Crystal record: Sc4BiTeSeS (P2/m)

Sc4BiTeSeS was derived from Sc4SbTeSe2 (P2/m) by replacing 50% of the Se by S in an ordered pattern, then replacing Sb by Bi.

Method
We optimised the atoms and lattice with plane-wave r2SCAN in our DFT code, keeping the symmetry. We then ran the hybrid HSE06 (our DFT code) on the result. For comparison we relaxed it with PBEsol (our DFT code) and the machine-learned potential PET-OMAD-S.

Computing times, on virtual CPUs of a shared AMD EPYC server
Method | k-points | One run
r2SCAN (our DFT code) | 6×9×5 | 89 s on 1 CPU
r2SCAN (VASP) | 6×9×5 | not given
PBEsol (our DFT code) | 6×9×5 | 53 s on 1 CPU
rSCAN (VASP) | 6×9×5 | not given
HSE06 (our DFT code) | 5×7×4 | 93 s on 4 CPUs
PET-OMAD-S | n/a | 1 s on 1 CPU
One run is the wall time to compute the 8-atom cell from scratch, at fixed geometry with those k-points, plus any analysis of its bands, orbitals and charges, which differs between methods.

The formation energy's elemental references include the S8 molecule. HSE06 tends to make a metal's bands too wide and its moments too large, so a GGA is often nearer to measurement. The density of states is a broadened average over interpolated bands, and can be 20% or more from the value at the Fermi level itself.

Properties
Property | r2SCAN | HSE06 | PBEsol | PET-OMAD-S
Formation energy (eV/atom) | −1.510 | n/a | −1.395 | −1.402
Volume per atom (Å³) | 22.42 | n/a | 21.57 | 21.63
Bulk modulus (GPa) | n/a | n/a | n/a | 73
Density of states at E_F (states/eV per atom) | 0.49 | 0.38 | 0.48 | n/a

It has no band gap in r2SCAN, and the states at the Fermi level are mainly Sc d. It has none in HSE06 either.

Stability
At 0 K, PET-OMAD-S finds no imaginary vibration in a supercell of 64 atoms.

Structure
{"space_group": "P2/m (No. 10)", "abc_angstrom": [6.866, 3.944, 7.004], "angles": [90, 108.98, 90], "sites": [["Sc", "2m", 0.2225, 0, 0.7066], ["Sc", "2n", 0.2464, 0.5, 0.2853], ["S", "1f", 0, 0.5, 0.5], ["Se", "1g", 0.5, 0, 0.5], ["Bi", "1a", 0, 0, 0], ["Te", "1e", 0.5, 0.5, 0]]}